Crystal record: Be9Hf6Ni8Ga6 (Fm-3m)

The starting structure is that of Be15Hf6Ni8 (Fm-3m), with the Be on one of its sites replaced by Ga.

VASP relaxed the atoms and the lattice in PBE, with PBE PAW potentials (Be, Ni_pv, Ga_d, Hf_pv), a 520 eV cutoff, Gaussian smearing of 0.1 eV and 4×4×4 k-points along the computed cell's own vectors. The spins are collinear and spin–orbit coupling is left out, so no moment has an orbital part. An atom's moment is the part within a sphere round it, so the atoms' moments needn't add up to the cell's.

Computing times, on virtual CPUs of a shared server
Method | k-points | Work | Runs | Total CPU time
PBE (VASP) | 4×4×4 | 1 cell of 29 atoms, relaxed | 4 | 3.1 h
A total includes any relaxation, mostly from another method's geometry, and further runs for band edges, spin states, other properties or references, whose cells and meshes can differ.

The PBE formation energy is against the pure elements, each relaxed by the same method, and has no fitted corrections. In a test on known compounds, such values lay typically 0.05 eV per atom from measured enthalpies, and over 0.18 in one case of ten. It doesn't show whether the crystal is stable against other compounds.

Net spin moment of the 29-atom cell: PBE gives 0.00 μB
Formation energy: PBE gives −0.465 eV/atom
Volume: PBE gives 12.60 Å³ per atom

In PBE the state given has no atom with a moment of 0.1 μB or more, and no gap or one of under 0.1 eV. Its spins started with sizes of 1.5 μB on Ni. The crystal was first relaxed from a start with parallel spins, and two other patterns of signs were then tried at that geometry. Both ended with much the same moments as the first. An order that wasn't tried may lie lower. The relaxation kept the symmetry of the atoms and their starting spins. Any distortions of under 0.02 Å were then averaged out.

The crystal is cubic, Fm-3m (No. 225), with a = 11.349 Å. These and the sites are of the conventional cell, and the computed one has 29 atoms.

Element | Site | Position | Spin moment in PBE (μB)
Be | 32f | 0.1773, 0.1773, 0.3227 | 0.00
Be | 4a | 0, 0, 0 | 0.00
Ni | 32f | 0.1197, 0.1197, 0.1197 | 0.00
Ga | 24d | 0, 1/4, 1/4 | 0.00
Hf | 24e | 0, 0, 0.2938 | 0.00